Relaxed structures: Li2CdSiGe2

One point defect at a time was put into Li2CdSiGe2: Si vacancy; Ge-on-Si antisite. The perfect cell has 24 atoms. Its lattice was held, and the atoms relaxed.

A neutral Si vacancy in Li2CdSiGe2 (R3m), 24-atom cell, relaxed in PBE (VASP) (doubtful):
{"group": "R3m", "cell": {"a": 8.69, "c": 21.243}, "sites": [["Cd", "3a", 0, 0, 0.4981], ["Cd", "9b", 0.0012, 0.5006, 0.4974], ["Ge", "3a", 0, 0, 0.367], ["Ge", "3a", 0, 0, 0.982], ["Ge", "9b", 0.0091, 0.5046, 0.3656], ["Ge", "9b", 0.1675, 0.335, 0.2094], ["Li", "3a", 0, 0, 0.2415], ["Li", "3a", 0, 0, 0.7613], ["Li", "9b", 0.0036, 0.5018, 0.7508], ["Li", "9b", 0.1757, 0.3515, 0.5714], ["Si", "9b", 0.1689, 0.3379, 0.3237]]}

A neutral Ge-on-Si antisite in Li2CdSiGe2 (R3m), 24-atom cell, relaxed in PBE (VASP):
{"group": "R3m", "cell": {"a": 8.69, "c": 21.243}, "sites": [["Cd", "3a", 0, 0, 0.4991], ["Cd", "9b", 0.003, 0.5015, 0.503], ["Ge", "3a", 0, 0, 0.0001], ["Ge", "3a", 0, 0, 0.3681], ["Ge", "3a", 0, 0, 0.8832], ["Ge", "9b", 0.0177, 0.5088, 0.3714], ["Ge", "9b", 0.1676, 0.3351, 0.2123], ["Li", "3a", 0, 0, 0.2434], ["Li", "3a", 0, 0, 0.7631], ["Li", "9b", 0.0021, 0.5011, 0.2462], ["Li", "9b", 0.005, 0.5025, 0.7546], ["Si", "9b", 0.1688, 0.3376, 0.3268]]}
